Relaxed structures: Cs2Zn2AsP

In Cs2Zn2AsP, every As atom was replaced by Sb or Bi. Each began in the structure of Cs2Zn2AsP, and the atoms and the lattice relaxed within its symmetry.

Cs2Zn2AsP (P-6m2), relaxed in r2SCAN (VASP):
{"group": "P-6m2", "cell": {"a": 4.175, "c": 11.748}, "sites": [["As", "1c", "1/3", "2/3", 0], ["Cs", "2g", 0, 0, 0.2527], ["P", "1f", "2/3", "1/3", 0.5], ["Zn", "1d", "1/3", "2/3", 0.5], ["Zn", "1e", "2/3", "1/3", 0]]}

Cs2Zn2AsP (P-6m2), relaxed in PBEsol (GPAW):
{"group": "P-6m2", "cell": {"a": 4.154, "c": 11.517}, "sites": [["As", "1c", "1/3", "2/3", 0], ["Cs", "2g", 0, 0, 0.2529], ["P", "1f", "2/3", "1/3", 0.5], ["Zn", "1d", "1/3", "2/3", 0.5], ["Zn", "1e", "2/3", "1/3", 0]]}

Cs2Zn2AsP (P-6m2), relaxed in TPSS (VASP):
{"group": "P-6m2", "cell": {"a": 4.196, "c": 11.635}, "sites": [["As", "1c", "1/3", "2/3", 0], ["Cs", "2g", 0, 0, 0.253], ["P", "1f", "2/3", "1/3", 0.5], ["Zn", "1d", "1/3", "2/3", 0.5], ["Zn", "1e", "2/3", "1/3", 0]]}

Cs2Zn2SbP (P-6m2), relaxed in PBEsol (GPAW):
{"group": "P-6m2", "cell": {"a": 4.334, "c": 11.64}, "sites": [["Cs", "2g", 0, 0, 0.2605], ["P", "1f", "2/3", "1/3", 0.5], ["Sb", "1c", "1/3", "2/3", 0], ["Zn", "1d", "1/3", "2/3", 0.5], ["Zn", "1e", "2/3", "1/3", 0]]}

Cs2Zn2SbP (P-6m2), relaxed in TPSS (VASP):
{"group": "P-6m2", "cell": {"a": 4.38, "c": 11.771}, "sites": [["Cs", "2g", 0, 0, 0.2606], ["P", "1f", "2/3", "1/3", 0.5], ["Sb", "1c", "1/3", "2/3", 0], ["Zn", "1d", "1/3", "2/3", 0.5], ["Zn", "1e", "2/3", "1/3", 0]]}

Cs2Zn2BiP (P-6m2), relaxed in PBEsol (GPAW):
{"group": "P-6m2", "cell": {"a": 4.419, "c": 11.677}, "sites": [["Bi", "1c", "1/3", "2/3", 0], ["Cs", "2g", 0, 0, 0.2636], ["P", "1f", "2/3", "1/3", 0.5], ["Zn", "1d", "1/3", "2/3", 0.5], ["Zn", "1e", "2/3", "1/3", 0]]}

Cs2Zn2BiP (P-6m2), relaxed in TPSS (VASP):
{"group": "P-6m2", "cell": {"a": 4.47, "c": 11.79}, "sites": [["Bi", "1c", "1/3", "2/3", 0], ["Cs", "2g", 0, 0, 0.2631], ["P", "1f", "2/3", "1/3", 0.5], ["Zn", "1d", "1/3", "2/3", 0.5], ["Zn", "1e", "2/3", "1/3", 0]]}

Cs2Zn2SbP (P-6m2), held on the lattice of Cs2Zn2AsP, relaxed in r2SCAN (VASP):
{"group": "P-6m2", "cell": {"a": 4.174, "c": 11.745}, "sites": [["Cs", "2g", 0, 0, 0.2597], ["P", "1f", "2/3", "1/3", 0.5], ["Sb", "1c", "1/3", "2/3", 0], ["Zn", "1d", "1/3", "2/3", 0.5], ["Zn", "1e", "2/3", "1/3", 0]]}

Cs2Zn2SbP (P-6m2), held on the lattice of Cs2Zn2AsP, relaxed in PBEsol (GPAW):
{"group": "P-6m2", "cell": {"a": 4.154, "c": 11.514}, "sites": [["Cs", "2g", 0, 0, 0.2602], ["P", "1f", "2/3", "1/3", 0.5], ["Sb", "1c", "1/3", "2/3", 0], ["Zn", "1d", "1/3", "2/3", 0.5], ["Zn", "1e", "2/3", "1/3", 0]]}

Cs2Zn2SbP (P-6m2), held on the lattice of Cs2Zn2AsP, relaxed in TPSS (VASP):
{"group": "P-6m2", "cell": {"a": 4.197, "c": 11.634}, "sites": [["Cs", "2g", 0, 0, 0.2599], ["P", "1f", "2/3", "1/3", 0.5], ["Sb", "1c", "1/3", "2/3", 0], ["Zn", "1d", "1/3", "2/3", 0.5], ["Zn", "1e", "2/3", "1/3", 0]]}
